In2SnBi2 (C2/m)

The starting structure is a calculated one from the Alexandria database (agm005819730).

Structure relaxed by PBEsol in our DFT code. Relaxed separately: the hybrid HSE06 (our DFT code).

Computing times, on virtual CPUs of a shared AMD EPYC server
Method | k-points | One run
PBEsol (our DFT code) | 6×6×3 | 51 s on 1 CPU
r2SCAN (VASP) | 6×6×3 | not given
HSE06 (our DFT code) | 6×6×3 | 94 s on 6 CPUs
One run is the wall time to compute the 10-atom cell from scratch, at fixed geometry with those k-points, plus any analysis of its bands, orbitals and charges, which differs between methods.

PBEsol: This metal's shear constants change too much with the k-mesh or smearing to give. HSE06 tends to make a metal's bands too wide and its moments too large, so a GGA is often nearer to measurement. The density of states is a broadened average over interpolated bands, and can be 20% or more from the value at the Fermi level itself.

Monoclinic, C2/m (No. 12), with a = 9.441 Å, b = 5.536 Å, c = 11.430 Å, β = 108.9°
In 4i (0.052, 0, 0.1502), 4i (0.147, 0, 0.4378)
Sn 4i (0.243, 0, 0.7238)
Bi 4i (0.344, 0, 0.0282), 4i (0.448, 0, 0.3410)

The machine-learned potential MACE-MPA-0 relaxes the crystal into a higher symmetry, or very nearly so.

Formation energy (eV/atom): PBEsol gives 0.005, HSE06 gives 0.061
Density of states within 0.4 eV of E_F (states/eV per atom): PBEsol gives 0.40, HSE06 gives 0.36

With 9×9×4 k-points in place of 6×6×3, PBEsol gives a formation energy of 0.029 eV/atom and a density of states within 0.4 eV of E_F of 0.51 states/eV per atom.